Crystal record: Eu2SmCo3In (Cmcm)

The starting structure is that of Sm3Co3Ga (Cmcm), with the Sm on one of its sites replaced by Eu, and Ga replaced by In.

Method
VASP relaxed the atoms and the lattice in PBE+U, with PBE PAW potentials (Co, In_d, Sm_3, Eu), a 520 eV cutoff, Gaussian smearing of 0.1 eV, U = 6 eV on Eu f and 7×7×2 k-points along the computed cell's own vectors. The spins are collinear and spin–orbit coupling is left out, so no moment has an orbital part. An atom's moment is the part within a sphere round it, so the atoms' moments needn't add up to the cell's. In a test, such moments on V to Ni lay typically 0.2 to 0.4 μB from measured ordered moments. In a test, a search of spin orders like the one below ended with antiparallel spins for three in four known antiferromagnets, and with parallel ones for seven in eight ferromagnets.

Computing times, on virtual CPUs of a shared server
Method | k-points | Work | Runs | Total CPU time
PBE+U (VASP) | 7×7×2 | 1 cell of 14 atoms, relaxed | 8 | 99 h
A total includes any relaxation, mostly from another method's geometry, and further runs for band edges, spin states, other properties or references, whose cells and meshes can differ.

The 4f electrons of Sm are frozen in the core, as in Sm³⁺, so no computed moment includes theirs. By Hund's rules the free ion has 0.71 μB, from spin and orbit together, and a crystal's field can lower that. The PBE+U formation energy is against the pure elements, each relaxed by the same method, and has no fitted corrections. In a test on known compounds, such values lay typically 0.05 eV per atom from measured enthalpies, and over 0.18 in one case of ten. It doesn't show whether the crystal is stable against other compounds.

Structure
The crystal is orthorhombic (Cmcm). Its 14-atom cell in JSON:
{"lattice_angstrom": [[2.1518, -5.5417, 0.0], [2.1518, 5.5417, 0.0], [0.0, 0.0, 13.4405]], "species": ["Co", "Co", "Co", "Co", "Co", "Co", "In", "In", "Sm", "Sm", "Eu", "Eu", "Eu", "Eu"], "fractional": [[0.0685, 0.9315, 0.8975], [0.9315, 0.0685, 0.1025], [0.0685, 0.9315, 0.6025], [0.9315, 0.0685, 0.3975], [0.1671, 0.8329, 0.75], [0.8329, 0.1671, 0.25], [0.5, 0.5, 0.0], [0.5, 0.5, 0.5], [0.5017, 0.4983, 0.75], [0.4983, 0.5017, 0.25], [0.7827, 0.2173, 0.8912], [0.2173, 0.7827, 0.1088], [0.7827, 0.2173, 0.6088], [0.2173, 0.7827, 0.3912]]}

Spin moments in μB, without the 4f electrons of Sm, in the same order of atoms:
PBE+U: −0.92 −0.92 −0.92 −0.92 −1.02 −1.02 0.07 0.07 0.19 0.19 6.78 6.78 6.78 6.78

Results
Property | Method and value
Net spin moment of the 14-atom cell, without the 4f electrons of Sm | PBE+U gives 24.69 μB
Formation energy | PBE+U gives −0.035 eV/atom
Volume | PBE+U gives 22.90 Å³ per atom

In PBE+U the state given has antiparallel spins that don't cancel, and no gap or one of under 0.1 eV. Its spins started with sizes of 2.5 μB on Co and 7 μB on Eu. The crystal was first relaxed from a start with the spin of Eu opposed to those of the 3d metals, and two other patterns of signs were then tried at that geometry. The first state is the one given. The nearest other had antiparallel spins that cancel, and lay 6 meV per atom of Co or Eu above it. So small a difference leaves the true order open. The relaxation kept the symmetry of the atoms and their starting spins. Any distortions of under 0.02 Å were then averaged out.